Relaxed structures: ZrSnS4

Sheets with different numbers of (001) layers were taken from layered ZrSnS4, stacked as in the bulk. Indices refer to the conventional cell of the ordered crystal (Pmn21). On the hexagonal axes of the simpler crystal in which Zr and Sn aren't told apart, (001) is of the type {0001}. Each sheet stands free in vacuum, and its atoms and in-plane lattice relaxed.

A sheet of ZrSnS4 (Pmn21), 1 layer, relaxed in r2SCAN+rVV10 (VASP):
6
Lattice="3.6571 0 0 0 6.4111 0 0 0 15.9467" pbc="T T F"
S 0 1.56 6.51
S 1.829 4.756 6.513
Zr 1.829 0.521 7.97
Sn 0 3.727 7.97
S 1.829 2.697 9.427
S 0 5.893 9.43

A sheet of ZrSnS4 (Pmn21), 1 layer, relaxed in rev-vdW-DF2 (VASP):
6
Lattice="3.6578 0 0 0 6.422 0 0 0 15.9467" pbc="T T F"
S 0 1.542 6.496
S 1.829 4.774 6.496
Zr 1.829 0.522 7.97
Sn 0 3.733 7.97
S 1.829 2.692 9.444
S 0 5.923 9.444

A sheet of ZrSnS4 (Pmn21), 2 layers, relaxed in r2SCAN+rVV10 (VASP):
12
Lattice="3.6576 0 0 0 6.4143 0 0 0 21.7999" pbc="T T F"
S 0 1.565 6.446
S 1.829 4.767 6.451
Zr 1.829 0.531 7.913
Sn 0 3.731 7.9
S 1.829 2.707 9.364
S 0 5.903 9.365
S 0 1.649 12.426
S 1.829 4.846 12.431
Sn 1.829 2.678 13.887
Zr 0 5.884 13.886
S 1.829 0.514 15.345
S 0 3.709 15.343

A sheet of ZrSnS4 (Pmn21), 2 layers, relaxed in rev-vdW-DF2 (VASP):
12
Lattice="3.6593 0 0 0 6.4268 0 0 0 21.7999" pbc="T T F"
S 0 1.551 6.464
S 1.83 4.782 6.473
Zr 1.83 0.532 7.941
Sn 0 3.737 7.943
S 1.83 2.696 9.422
S 0 5.938 9.411
S 0 1.641 12.371
S 1.83 4.879 12.382
Sn 1.83 2.685 13.85
Zr 0 5.895 13.855
S 1.83 0.498 15.324
S 0 3.727 15.324
